Relaxed structures: LaRh3B2

One point defect at a time was put into LaRh3B2: Rh-on-B antisite; La-on-Rh antisite; La vacancy. The perfect cell has 36 atoms. Its lattice was held, and the atoms relaxed.

LaRh3B2 (P6/mmm), relaxed in PBE:
{"group": "P6/mmm", "cell": {"a": 5.501, "c": 3.163}, "sites": [["B", "2c", "1/3", "2/3", 0], ["La", "1a", 0, 0, 0], ["Rh", "3g", 0, 0.5, 0.5]]}

A neutral Rh-on-B antisite in LaRh3B2 (P6/mmm), 36-atom cell, relaxed in r2SCAN:
{"group": "R32", "cell": {"a": 9.505, "c": 18.833}, "sites": [["B", "3a", 0, 0, 0], ["B", "6c", 0, 0, 0.17], ["B", "6c", 0, 0, 0.3218], ["B", "9d", 0, 0.3117, 0], ["B", "9e", 0, 0.3073, 0.5], ["La", "9d", 0, 0.6818, 0], ["La", "9e", 0, 0.6871, 0.5], ["Rh", "3b", 0, 0, 0.5], ["Rh", "18f", 0.0003, 0.1707, 0.7559], ["Rh", "18f", 0.001, 0.1711, 0.6045], ["Rh", "18f", 0.0019, 0.1659, 0.0895]]}

A neutral Rh-on-B antisite in LaRh3B2 (P6/mmm), 36-atom cell, relaxed in PBE:
{"group": "R32", "cell": {"a": 9.528, "c": 18.976}, "sites": [["B", "3a", 0, 0, 0], ["B", "6c", 0, 0, 0.1704], ["B", "6c", 0, 0, 0.3215], ["B", "9d", 0, 0.309, 0], ["B", "9e", 0, 0.3055, 0.5], ["La", "9d", 0, 0.6828, 0], ["La", "9e", 0, 0.6862, 0.5], ["Rh", "3b", 0, 0, 0.5], ["Rh", "18f", 0.0003, 0.1708, 0.7558], ["Rh", "18f", 0.0005, 0.1709, 0.6047], ["Rh", "18f", 0.0022, 0.1662, 0.0901]]}

A neutral La-on-Rh antisite in LaRh3B2 (P6/mmm), 36-atom cell, relaxed in r2SCAN:
36
Lattice="5.488 0 6.2777 -2.744 4.7527 6.2777 -2.744 -4.7527 6.2777" pbc="T T T"
La 0.054 0.003 3.183
Rh -1.407 -2.359 4.366
Rh -1.407 2.366 4.366
Rh 2.733 0.003 4.771
B -0.754 -2.63 6.226
La 5.322 0.003 6.243
B -0.754 2.636 6.226
B -2.416 -1.708 6.268
La 0.142 0.003 6.349
B -2.416 1.714 6.268
Rh -2.64 0.003 7.752
Rh 2.85 0.003 7.793
Rh 1.382 -2.272 8.008
Rh 1.382 2.279 8.008
Rh -1.37 -2.385 8.166
Rh -1.37 2.392 8.166
B 2.708 -1.498 9.362
B -2.783 -1.442 9.406
B -2.783 1.448 9.406
B 2.708 1.504 9.362
La -0.074 0.003 9.509
B -0.069 -3.113 9.634
B -0.069 3.119 9.634
Rh -2.903 0.003 10.942
Rh 1.379 -2.358 11.002
Rh 2.836 0.003 10.951
Rh 1.379 2.365 11.002
Rh -1.446 -2.322 11.156
Rh -1.446 2.328 11.156
La 0.478 0.003 12.51
B -0.042 -3.043 12.597
B -0.042 3.05 12.597
La -2.37 0.003 13.665
Rh 1.414 -2.361 14.064
Rh 1.414 2.367 14.064
La 0.01 0.003 15.719

A neutral La-on-Rh antisite in LaRh3B2 (P6/mmm), 36-atom cell, relaxed in PBE:
36
Lattice="5.5011 0 6.3254 -2.7506 4.7641 6.3254 -2.7506 -4.7641 6.3254" pbc="T T T"
La 0.048 0.003 3.207
Rh -1.409 -2.364 4.399
Rh -1.409 2.37 4.399
Rh 2.739 0.003 4.799
B -0.745 -2.636 6.271
B -2.417 -1.714 6.315
La 5.343 0.003 6.285
B -2.417 1.72 6.315
B -0.745 2.643 6.271
La 0.131 0.003 6.39
Rh -2.651 0.003 7.811
Rh 2.855 0.003 7.837
Rh 1.385 -2.275 8.062
Rh 1.385 2.282 8.062
Rh -1.372 -2.389 8.224
Rh -1.372 2.396 8.224
B 2.714 -1.488 9.435
B 2.714 1.494 9.435
B -2.79 -1.437 9.476
B -2.79 1.443 9.476
La -0.063 0.003 9.577
B -0.065 -3.117 9.704
B -0.065 3.124 9.704
Rh -2.908 0.003 11.034
Rh 1.382 -2.361 11.091
Rh 2.84 0.003 11.058
Rh 1.382 2.368 11.091
Rh -1.448 -2.325 11.24
Rh -1.448 2.332 11.24
La 0.456 0.003 12.609
B -0.04 -3.054 12.69
B -0.04 3.061 12.69
La -2.396 0.003 13.789
Rh 1.417 -2.369 14.176
Rh 1.417 2.375 14.176
La 0.009 0.003 15.838

A neutral La vacancy in LaRh3B2 (P6/mmm), 36-atom cell, relaxed in PBE:
{"group": "R-3m", "cell": {"a": 9.528, "c": 18.976}, "sites": [["B", "18f", 0, 0.3391, 0], ["B", "18g", 0, 0.3323, 0.5], ["La", "3b", 0, 0, 0.5], ["La", "6c", 0, 0, 0.1412], ["La", "6c", 0, 0, 0.3253], ["Rh", "18h", 0.0015, 0.5007, 0.0888], ["Rh", "18h", 0.0026, 0.5013, 0.2592], ["Rh", "18h", 0.0058, 0.5029, 0.4183]]}
